Relaxed structures: Zn3V2O8

In Zn3V2O8, one Zn atom in 6 (site 1 of 2) was replaced by Fe or Co. All runs used one cell of 26 atoms, in which the atoms and the lattice relaxed.

Fe substituting for Zn (site 1 of 2) in Zn3V2O8 (Cmce), 1 in 6, spin-polarized, relaxed in HSE06:
{"group": "C2/m", "cell": {"a": 11.552, "b": 6.115, "c": 8.273, "beta": 90.21}, "sites": [["Fe", "2a", 0, 0, 0], ["O", "4i", 0.001, 0.5, 0.7442], ["O", "4i", 0.0033, 0, 0.7538], ["O", "4i", 0.2499, 0.5, 0.7756], ["O", "4i", 0.25, 0.5, 0.2755], ["O", "8j", 0.1171, 0.2771, 0.9968], ["O", "8j", 0.118, 0.2239, 0.5016], ["V", "4i", 0.1219, 0.5, 0.879], ["V", "4i", 0.1227, 0, 0.6188], ["Zn", "2d", 0, 0.5, 0.5], ["Zn", "8j", 0.137, 0.2499, 0.2498]]}

Fe substituting for Zn (site 1 of 2) in Zn3V2O8 (Cmce), 1 in 6, spin-polarized, relaxed in PBEsol:
{"group": "C2/m", "cell": {"a": 11.53, "b": 6.019, "c": 8.246, "beta": 90.32}, "sites": [["Fe", "2a", 0, 0, 0], ["O", "4i", 0.0004, 0.5, 0.255], ["O", "4i", 0.0029, 0, 0.7562], ["O", "4i", 0.2492, 0.5, 0.2716], ["O", "4i", 0.2499, 0, 0.2268], ["O", "8j", 0.1154, 0.2674, 0.9975], ["O", "8j", 0.1182, 0.2297, 0.5001], ["V", "4i", 0.1219, 0.5, 0.8797], ["V", "4i", 0.123, 0, 0.6193], ["Zn", "2d", 0, 0.5, 0.5], ["Zn", "8j", 0.1358, 0.2494, 0.2494]]}

Fe substituting for Zn (site 1 of 2) in Zn3V2O8 (Cmce), 1 in 6, spin-polarized, relaxed in r2SCAN:
{"group": "C2/m", "cell": {"a": 11.548, "b": 6.061, "c": 8.246, "beta": 90.21}, "sites": [["Fe", "2a", 0, 0, 0], ["O", "4i", 0.0001, 0.5, 0.2554], ["O", "4i", 0.0027, 0, 0.7551], ["O", "4i", 0.2495, 0.5, 0.2722], ["O", "4i", 0.2497, 0, 0.2276], ["O", "8j", 0.1168, 0.2713, 0.9978], ["O", "8j", 0.1183, 0.2283, 0.5004], ["V", "4i", 0.1222, 0.5, 0.8791], ["V", "4i", 0.1232, 0, 0.619], ["Zn", "2d", 0, 0.5, 0.5], ["Zn", "8j", 0.1363, 0.2498, 0.2495]]}

Co substituting for Zn (site 1 of 2) in Zn3V2O8 (Cmce), 1 in 6, spin-polarized, relaxed in HSE06:
{"group": "C2/m", "cell": {"a": 11.534, "b": 6.072, "c": 8.292, "beta": 90.04}, "sites": [["Co", "2a", 0, 0, 0], ["O", "4i", 0.0013, 0.5, 0.7452], ["O", "4i", 0.0017, 0, 0.7536], ["O", "4i", 0.2489, 0.5, 0.7765], ["O", "4i", 0.2493, 0, 0.7251], ["O", "8j", 0.1164, 0.2744, 0.9976], ["O", "8j", 0.118, 0.2249, 0.5021], ["V", "4i", 0.1211, 0.5, 0.8802], ["V", "4i", 0.1219, 0, 0.6197], ["Zn", "2d", 0, 0.5, 0.5], ["Zn", "8j", 0.1366, 0.2496, 0.25]]}

Co substituting for Zn (site 1 of 2) in Zn3V2O8 (Cmce), 1 in 6, spin-polarized, relaxed in PBEsol:
{"group": "C2/m", "cell": {"a": 11.519, "b": 5.987, "c": 8.251, "beta": 90.1}, "sites": [["Co", "2a", 0, 0, 0], ["O", "4i", 0.0001, 0.5, 0.7459], ["O", "4i", 0.0018, 0, 0.7563], ["O", "4i", 0.2489, 0.5, 0.7739], ["O", "4i", 0.25, 0.5, 0.2711], ["O", "8j", 0.1152, 0.2661, 0.999], ["O", "8j", 0.1182, 0.2303, 0.5001], ["V", "4i", 0.1209, 0.5, 0.8809], ["V", "4i", 0.1223, 0, 0.6202], ["Zn", "2d", 0, 0.5, 0.5], ["Zn", "8j", 0.1357, 0.249, 0.2495]]}

Co substituting for Zn (site 1 of 2) in Zn3V2O8 (Cmce), 1 in 6, spin-polarized, relaxed in r2SCAN:
{"group": "C2/m", "cell": {"a": 11.531, "b": 6.022, "c": 8.268, "beta": 90.06}, "sites": [["Co", "2a", 0, 0, 0], ["O", "4i", 0.0005, 0.5, 0.7456], ["O", "4i", 0.0014, 0, 0.7542], ["O", "4i", 0.2493, 0.5, 0.7739], ["O", "4i", 0.2498, 0, 0.7283], ["O", "8j", 0.1163, 0.2693, 0.999], ["O", "8j", 0.1184, 0.2293, 0.5006], ["V", "4i", 0.1215, 0.5, 0.8805], ["V", "4i", 0.1225, 0, 0.6199], ["Zn", "2d", 0, 0.5, 0.5], ["Zn", "8j", 0.1359, 0.2495, 0.2499]]}
